Relaxed structures: BaAl2SnO6

In BaAl2SnO6, every Sn atom was replaced by Zr, Hf or Pb. Each began in the structure of BaAl2SnO6, and the atoms and the lattice relaxed within its symmetry.

BaAl2HfO6 (P4/mmm), unstable to distortion according to a learned potential, relaxed in PBE (VASP):
{"group": "P4/mmm", "cell": {"a": 3.766, "c": 7.512}, "sites": [["Al", "2g", 0, 0, 0.2409], ["Ba", "1d", 0.5, 0.5, 0.5], ["Hf", "1c", 0.5, 0.5, 0], ["O", "1a", 0, 0, 0], ["O", "1b", 0, 0, 0.5], ["O", "4i", 0, 0.5, 0.2105]]}

BaAl2PbO6 (P4/mmm), unstable to distortion according to a learned potential, relaxed in r2SCAN (VASP):
{"group": "P4/mmm", "cell": {"a": 3.857, "c": 7.5}, "sites": [["Al", "2g", 0, 0, 0.2441], ["Ba", "1d", 0.5, 0.5, 0.5], ["O", "1a", 0, 0, 0], ["O", "1b", 0, 0, 0.5], ["O", "4i", 0, 0.5, 0.2299], ["Pb", "1c", 0.5, 0.5, 0]]}
